Relaxed structures: Ta2W2Mo

The amount of Nb in strained Ta2W2Mo was varied, by putting it in place of one Ta atom (next to 4 Mo, 5 Ta and 5 W) in cells of 25 and 10 atoms. In each cell the atoms and the lattice normal to the strained plane relaxed.

Ta2W2Mo (I4mm), under +3% of biaxial strain in the (001) plane, relaxed in PBE (Quantum ESPRESSO):
{"group": "I4mm", "cell": {"a": 3.319, "c": 15.787}, "sites": [["Mo", "2a", 0, 0, 0.3974], ["Ta", "2a", 0, 0, 0.1995], ["Ta", "2a", 0, 0, 0.9999], ["W", "2a", 0, 0, 0.6002], ["W", "2a", 0, 0, 0.803]]}

Nb substituting for Ta (next to 4 Mo, 5 Ta and 5 W) in Ta2W2Mo (I4mm), under +3% of biaxial strain in the (001) plane, 10% Nb, relaxed in PBE (Quantum ESPRESSO):
{"group": "I4", "cell": {"a": 7.422, "c": 15.791}, "sites": [["Mo", "2a", 0, 0, 0.3974], ["Mo", "8c", 0.0999, 0.7002, 0.8974], ["Nb", "2a", 0, 0, 0.9999], ["Ta", "2a", 0, 0, 0.1999], ["Ta", "8c", 0.099, 0.7002, 0.4999], ["Ta", "8c", 0.1, 0.6999, 0.6995], ["W", "2a", 0, 0, 0.6003], ["W", "2a", 0, 0, 0.8027], ["W", "8c", 0.0999, 0.7004, 0.1001], ["W", "8c", 0.1001, 0.6998, 0.3031]]}

Nb substituting for Ta (next to 4 Mo, 5 Ta and 5 W) in Ta2W2Mo (I4mm), under +3% of biaxial strain in the (001) plane, 25% Nb, relaxed in PBE (Quantum ESPRESSO):
10
Lattice="3.3193 -3.3193 0 -3.3193 -3.3193 0 -1.6596 -1.6596 -7.8888" pbc="T T T"
W -3.319 -3.319 -6.311
W 0 -3.319 -6.31
Ta -1.66 -4.979 -4.743
Ta -1.66 -1.66 -4.735
W -3.319 -3.319 -3.113
W 0 -3.319 -3.106
Mo -1.66 -4.979 -1.618
Mo -1.66 -1.66 -1.616
Ta 0 -3.319 -0.003
Nb 0 0 -0.001
